Relaxed structures: Sn3S2Se4

The S and Se atoms of Sn3S2Se4 were arranged in different patterns on the sites that they share. All patterns used one cell of 9 atoms with 6 of these sites, and the atoms and the lattice relaxed.

Sn3S2Se4 (P-3m1), P-3m1 order with 33% unlike pairs, relaxed in r2SCAN+D3(BJ) (VASP):
{"group": "P-3m1", "cell": {"a": 3.771, "c": 18.387}, "sites": [["S", "2d", "1/3", "2/3", 0.7494], ["Se", "2d", "1/3", "2/3", 0.0865], ["Se", "2d", "1/3", "2/3", 0.4147], ["Sn", "1a", 0, 0, 0], ["Sn", "2c", 0, 0, 0.3285]]}

Sn3S2Se4 (P-3m1), P-3m1 order with 33% unlike pairs, relaxed in PBE+D3(BJ) (VASP):
{"group": "P-3m1", "cell": {"a": 3.783, "c": 17.824}, "sites": [["S", "2d", "1/3", "2/3", 0.753], ["Se", "2d", "1/3", "2/3", 0.0904], ["Se", "2d", "1/3", "2/3", 0.4184], ["Sn", "1a", 0, 0, 0], ["Sn", "2c", 0, 0, 0.3283]]}

Sn3S2Se4 (P-3m1), P-3m1 order with 17% unlike pairs, relaxed in r2SCAN+D3(BJ) (VASP):
{"group": "P-3m1", "cell": {"a": 3.771, "c": 18.384}, "sites": [["S", "2d", "1/3", "2/3", 0.9205], ["Se", "2d", "1/3", "2/3", 0.2436], ["Se", "2d", "1/3", "2/3", 0.5866], ["Sn", "1b", 0, 0, 0.5], ["Sn", "2c", 0, 0, 0.1573]]}

Sn3S2Se4 (P-3m1), P-3m1 order with 17% unlike pairs, relaxed in PBE+D3(BJ) (VASP):
{"group": "P-3m1", "cell": {"a": 3.783, "c": 17.816}, "sites": [["S", "2d", "1/3", "2/3", 0.9241], ["Se", "2d", "1/3", "2/3", 0.2472], ["Se", "2d", "1/3", "2/3", 0.5906], ["Sn", "1b", 0, 0, 0.5], ["Sn", "2c", 0, 0, 0.157]]}
